Relaxed structures: HfZr3CN3

In HfZr3CN3, every Zr atom was replaced by Ti, Nb or Ta. Each began in the structure of HfZr3CN3, and the atoms and the lattice relaxed within its symmetry.

HfTi3CN3 (Amm2), held on the lattice of HfZr3CN3, relaxed in PBEsol (VASP):
{"group": "Amm2", "cell": {"a": 3.227, "b": 6.473, "c": 9.136}, "sites": [["C", "2b", 0.5, 0, 0.5037], ["Hf", "2b", 0.5, 0, 0.2473], ["N", "2b", 0.5, 0, 0], ["N", "4d", 0, 0.2485, 0.7483], ["Ti", "2b", 0.5, 0, 0.7475], ["Ti", "4d", 0, 0.2388, 0.5024]]}
